Crystal record: CsRbCd2P2 (P-3m1)

This crystal was modelled from CsKCd2P2 (P-3m1) by replacing K by Rb.

Method
Structure relaxed by r2SCAN in the program VASP. Also run on that structure: the hybrid HSE06 (Quantum ESPRESSO).

Computing times, on virtual CPUs of a shared AMD EPYC server
Method | k-points | One run
r2SCAN (VASP) | 7×7×3 | not given
TM (VASP) | 7×7×3 | not given
HSE06 (Quantum ESPRESSO) | 4×4×2 | 4.7 min on 16 CPUs
r2SCAN0 (VASP) | 4×4×2 | not given
One run is the wall time to compute the 6-atom cell from scratch, at fixed geometry with those k-points, plus any analysis of its bands, orbitals and charges, which differs between methods.

The formation energy's elemental references include orthorhombic P. For the thermal conductivity, force constants were fitted to randomly displaced supercells, with k-meshes of their own, for the phonons' Boltzmann equation with three-phonon, four-phonon and isotope scattering. The crystal is perfect, ordered and at its 0 K volume, and conduction and scattering by electrons are left out. With r2SCAN or PBEsol, half of about 90 measured crystals came within a fifth and nine in ten within a factor of 2, not counting the softest and most anharmonic, for which no value is given. Heat that tunnels between modes is added, by Wigner's formula. Where no program gave Born charges under r2SCAN, PBEsol's were used, which in eleven tests changed a value by up to 4%. A random alloy can conduct several times less than an ordered one, and tens of times less if its masses differ widely.

Structure
data_CsRbCd2P2
_symmetry_space_group_name_H-M 'P-3m1'
_symmetry_Int_Tables_number 164
_cell_length_a 4.427
_cell_length_b 4.427
_cell_length_c 11.12
_cell_angle_alpha 90
_cell_angle_beta 90
_cell_angle_gamma 120
loop_
_atom_site_label
_atom_site_fract_x
_atom_site_fract_y
_atom_site_fract_z
P1 0.6667 0.3333 0.2597
Rb1 0 0 0.5
Cd1 0.3333 0.6667 0.2607
Cs1 0 0 0

Stability
At 0 K, r2SCAN finds no imaginary vibration at the zone centre, though the machine-learned potential PET-OMat-S finds it unstable, with imaginary vibration in a supercell of 24 atoms (down to 65i cm⁻¹).

Properties
Band gap (eV): r2SCAN gives 0.65, HSE06 gives 0.87
Formation energy (eV/atom): r2SCAN gives −0.451
Volume per atom (Å³): r2SCAN gives 31.46
Mean lattice thermal conductivity at 300 K (W/(m K)): r2SCAN gives 1.74

In r2SCAN the gap is direct; the valence edge is mainly P p; the conduction edge is mainly P s and Cd s. r2SCAN0 typically makes a semiconductor's gap 0.7 eV too wide. The hybrid r2SCAN0 in the program VASP disagrees on the band gap, giving 1.87 eV. WC in the program Quantum ESPRESSO disagrees on the band gap, giving 0.19 eV. mBJ in the program VASP has no result, as it failed a test of convergence.